Relaxed structures: Ga6PAs5

One point defect at a time was put into Ga6PAs5: Ga vacancy (site 2 of 3); As vacancy (site 3 of 3); Cu interstitial. The perfect cell has 36 atoms. Its lattice was held, and the atoms relaxed.

Ga6PAs5 (C2), relaxed in r2SCAN:
{"group": "C2", "cell": {"a": 12.589, "b": 5.625, "c": 7.968, "beta": 108.44}, "sites": [["As", "2b", 0, 0.2497, 0.5], ["As", "4c", 0.166, 0.7503, 0.3309], ["As", "4c", 0.1667, 0.7502, 0.8354], ["Ga", "4c", 0.0005, 0.0055, 0.7558], ["Ga", "4c", 0.1628, 0.4925, 0.0808], ["Ga", "4c", 0.1661, 0.502, 0.5836], ["P", "2a", 0, 0.2494, 0]]}

A neutral Ga vacancy (site 2 of 3) in Ga6PAs5 (C2), 36-atom cell, relaxed in r2SCAN:
35
Lattice="3.7752 -2.8125 7.5578 -2.5194 5.625 7.5591 -6.2946 -8.4375 0.0013" pbc="T T T"
Ga -4.42 -5.609 0.53
Ga -0.619 0.031 1.835
As -5.031 -4.197 2.475
Ga -3.163 -2.757 3.193
As -1.269 -4.23 3.794
As -1.263 1.398 3.782
Ga -5.671 -5.602 4.394
Ga 0.614 -2.811 4.427
As -3.907 -1.302 5.013
As -3.768 -7.022 5.05
Ga -1.833 -5.644 5.739
Ga -1.954 0.004 5.703
As -6.296 -4.204 6.309
As -0.024 -1.405 6.339
Ga -4.345 -2.818 6.902
Ga -4.367 -8.46 6.955
P -2.51 -9.834 7.549
P -2.508 -4.233 7.553
P -2.523 1.389 7.568
Ga -0.703 -2.831 8.242
Ga -0.683 2.767 8.167
As -5.05 -7.037 8.839
As 1.254 -4.234 8.793
As -5.039 -1.402 8.795
Ga -3.11 -0.014 9.431
Ga -3.155 -5.532 9.463
As -1.254 4.219 10.07
As -1.34 -1.545 10.242
Ga -5.608 -2.826 10.719
Ga 0.567 -0.047 10.715
As -3.61 -4.075 11.386
As 0.016 1.406 12.618
Ga -4.384 -5.529 13.219
As -2.456 -1.554 13.646
Ga -0.646 -0.1 14.483

A neutral Ga vacancy (site 2 of 3) in Ga6PAs5 (C2), 36-atom cell, relaxed in PBEsol:
35
Lattice="3.7689 -2.807 7.5479 -2.5165 5.614 7.5498 -6.2853 -8.421 0.0019" pbc="T T T"
Ga -4.407 -5.59 0.509
Ga -0.615 0.028 1.827
As -5.02 -4.182 2.458
Ga -3.168 -2.733 3.208
As -1.275 -4.22 3.793
As -1.266 1.389 3.776
Ga -5.664 -5.587 4.378
Ga 0.611 -2.807 4.434
As -3.76 -7.009 5.041
As -3.976 -1.242 4.987
Ga -1.816 -5.646 5.737
Ga -1.97 -0.007 5.695
As -6.284 -4.191 6.297
As -0.035 -1.4 6.345
Ga -4.326 -2.805 6.876
Ga -4.362 -8.442 6.95
P -2.502 -9.814 7.534
P -2.502 -4.227 7.539
P -2.52 1.378 7.564
Ga -0.684 2.76 8.153
Ga -0.713 -2.82 8.254
As -5.044 -7.023 8.839
As 1.248 -4.232 8.778
As -5.03 -1.401 8.779
Ga -3.098 -0.022 9.429
Ga -3.158 -5.504 9.461
As -1.245 4.208 10.062
As -1.37 -1.593 10.3
Ga -5.586 -2.83 10.708
Ga 0.545 -0.063 10.7
As -3.536 -4.011 11.388
As 0.023 1.402 12.604
Ga -4.368 -5.502 13.187
As -2.428 -1.598 13.56
Ga -0.653 -0.116 14.46

A neutral As vacancy (site 3 of 3) in Ga6PAs5 (C2), 36-atom cell, relaxed in r2SCAN:
35
Lattice="3.7752 -2.8125 7.5578 -2.5194 5.625 7.5591 -6.2946 -8.4375 0.0013" pbc="T T T"
Ga -4.411 -5.63 0.496
Ga -0.597 0.042 1.873
As -5.022 -4.215 2.445
Ga -3.118 -2.809 3.157
As -1.233 -4.234 3.846
As -1.276 1.397 3.804
Ga -5.668 -5.612 4.381
Ga 0.636 -2.787 4.526
As -3.771 -1.351 4.998
As -3.798 -7.058 5.088
Ga -1.874 -5.672 5.747
Ga -1.847 -0.027 5.722
As -6.297 -4.226 6.318
As -0.064 -1.486 6.531
Ga -4.355 -2.854 6.887
Ga -4.404 -8.502 7.008
P -2.51 1.443 7.52
P -2.5 -9.836 7.566
P -2.574 -4.292 7.576
Ga -0.649 2.76 8.222
Ga -0.828 -2.917 8.514
As 1.267 -4.208 8.835
As -5.032 -1.441 8.792
As -5.129 -7.167 8.928
Ga -3.418 0.268 9.306
Ga -3.23 -5.647 9.44
As -1.26 4.218 10.121
Ga -5.623 -2.832 10.752
Ga 0.373 -0.231 10.816
As -3.622 -4.112 11.308
Ga -1.528 -2.519 11.354
As 0.057 1.449 12.608
Ga -4.338 -5.51 13.24
As -2.419 -1.455 13.651
Ga -0.634 0.02 14.471

A neutral As vacancy (site 3 of 3) in Ga6PAs5 (C2), 36-atom cell, relaxed in PBEsol:
35
Lattice="3.7689 -2.807 7.5479 -2.5165 5.614 7.5498 -6.2853 -8.421 0.0019" pbc="T T T"
Ga -4.397 -5.621 0.488
Ga -0.596 0.044 1.87
As -5.012 -4.202 2.433
Ga -3.11 -2.801 3.152
As -1.231 -4.227 3.85
As -1.287 1.399 3.794
Ga -5.664 -5.596 4.368
Ga 0.633 -2.782 4.532
As -3.776 -1.337 4.989
As -3.799 -7.042 5.084
Ga -1.868 -5.665 5.748
Ga -1.843 -0.026 5.715
As -6.289 -4.218 6.312
As -0.07 -1.487 6.54
Ga -4.349 -2.849 6.877
Ga -4.398 -8.484 7.003
P -2.506 1.443 7.507
P -2.496 -9.816 7.556
P -2.572 -4.284 7.57
Ga -0.648 2.751 8.213
Ga -0.841 -2.903 8.523
As 1.261 -4.193 8.819
As -5.022 -1.442 8.784
As -5.128 -7.162 8.93
Ga -3.385 0.251 9.302
Ga -3.232 -5.634 9.433
As -1.261 4.208 10.114
Ga -5.613 -2.83 10.743
Ga 0.337 -0.253 10.794
As -3.6 -4.092 11.301
Ga -1.516 -2.494 11.309
As 0.062 1.443 12.582
Ga -4.33 -5.493 13.224
As -2.407 -1.466 13.614
Ga -0.635 0.018 14.449

A neutral Cu interstitial in Ga6PAs5 (C2), 36-atom cell, relaxed in r2SCAN:
37
Lattice="3.7752 -2.8125 7.5578 -2.5194 5.625 7.5591 -6.2946 -8.4375 0.0013" pbc="T T T"
Ga -4.404 -5.681 0.575
Ga -0.559 -0.006 1.749
As -4.999 -4.222 2.452
Ga -3.105 -2.823 3.113
As -1.202 1.372 3.711
As -1.247 -4.248 3.768
Ga -5.608 -5.621 4.359
Ga 0.601 -2.792 4.366
As -3.733 -7.049 5.027
As -3.735 -1.419 5.018
Ga -1.867 -5.613 5.694
Ga -1.86 -0.01 5.682
Cu -1.874 2.704 5.753
As -6.232 -4.205 6.289
As 0.033 -1.418 6.298
Ga -4.322 -8.496 6.905
Ga -4.266 -2.841 6.935
P -2.469 -9.849 7.506
P -2.459 -4.243 7.538
P -2.501 1.353 7.576
Ga -0.629 -2.875 8.144
Ga -0.622 2.743 8.164
As -4.977 -7.051 8.759
As 1.302 -4.235 8.78
As -5.01 -1.433 8.784
Ga -3.099 -5.603 9.367
Ga -3.127 -0.032 9.439
As -1.218 -1.44 10.039
As -1.223 4.203 10.027
Ga 0.667 -0.005 10.649
Ga -5.625 -2.822 10.679
As -3.736 -4.232 11.287
Ga -1.859 -2.825 11.937
As 0.019 1.414 12.574
Ga -4.369 -5.577 13.222
As -2.496 -1.433 13.83
Ga -0.587 -0.068 14.493

A neutral Cu interstitial in Ga6PAs5 (C2), 36-atom cell, relaxed in PBEsol:
37
Lattice="3.7689 -2.807 7.5479 -2.5165 5.614 7.5498 -6.2853 -8.421 0.0019" pbc="T T T"
Ga -4.399 -5.67 0.575
Ga -0.556 -0.009 1.741
As -4.994 -4.215 2.451
Ga -3.102 -2.818 3.109
As -1.199 1.365 3.704
As -1.247 -4.243 3.762
Ga -5.607 -5.609 4.358
Ga 0.591 -2.781 4.359
As -3.732 -7.035 5.024
As -3.732 -1.415 5.011
Ga -1.866 -5.603 5.689
Ga -1.858 -0.004 5.675
Cu -1.871 2.709 5.734
As -6.22 -4.194 6.286
As 0.032 -1.414 6.293
Ga -4.313 -8.483 6.899
Ga -4.253 -2.834 6.929
P -2.464 -9.83 7.497
P -2.454 -4.237 7.53
P -2.498 1.351 7.564
Ga -0.63 -2.871 8.133
Ga -0.625 2.734 8.147
As -4.971 -7.038 8.748
As 1.299 -4.227 8.767
As -5.004 -1.43 8.773
Ga -3.097 -5.592 9.354
Ga -3.12 -0.033 9.423
As -1.213 -1.437 10.027
As -1.219 4.193 10.013
Ga 0.668 -0.003 10.642
Ga -5.616 -2.816 10.67
As -3.733 -4.227 11.275
Ga -1.86 -2.818 11.922
As 0.012 1.415 12.56
Ga -4.365 -5.571 13.209
As -2.493 -1.43 13.814
Ga -0.582 -0.069 14.473
